KBiGe2P4 (I-4)

This crystal was derived from NaBiGe2P4 (I-4; itself made from MgGeP2 by substitution) by replacing Na by K.

The geometry is from PBE (GPAW, 550 eV cutoff) under symmetry constraints. Single-point runs followed with the hybrid HSE06@PBE (GPAW). Values from the machine-learned potential PET-OMat-S follow a separate relaxation.

Computing times, on virtual CPUs of a shared server
Method | k-points | One run
PBE (GPAW) | 8×8×8 | 2.5 min on 4 CPUs
HSE06@PBE (GPAW) | 4×4×4 | 2.4 min on 4 CPUs
PET-OMat-S | n/a | under 1 s on 1 CPU
One run is the wall time to compute the 8-atom cell from scratch, at fixed geometry with those k-points, plus any analysis of its bands, orbitals and charges, which differs between methods.

A machine-learned potential finds that this structure, once disturbed, distorts and gains at least 50 meV per atom. The HSE06@PBE k-mesh misses a band edge, which was reached by a step of 0.46 eV along the PBE bands. Spin-orbit coupling is left out of the properties listed below, though the crystal holds Bi. The formation energy's elemental references include orthorhombic P.

The crystal is tetragonal (I-4). Its primitive cell in JSON:
{"lattice_angstrom": [[-3.4418, 3.4418, 4.1595], [3.4418, -3.4418, 4.1595], [3.4418, 3.4418, -4.1595]], "species": ["K", "P", "P", "P", "P", "Ge", "Ge", "Bi"], "fractional": [[0.5, 0.5, 0.0], [0.8624, 0.9384, 0.5734], [0.365, 0.289, 0.4266], [0.0616, 0.635, 0.924], [0.711, 0.1376, 0.076], [0.0, 0.0, 0.0], [0.75, 0.25, 0.5], [0.25, 0.75, 0.5]]}

At 0 K, PET-OMat-S finds it unstable, with imaginary vibration at the zone centre (down to 40i cm⁻¹). In PBE it is unstable against its elements.

Property | PBE | HSE06@PBE | PET-OMat-S
Band gap (eV) | 0.29 | 0.59 | n/a
Formation energy (eV/atom) | 0.053 | n/a | 0.064
Volume per atom (Å³) | 24.64 | n/a | 25.08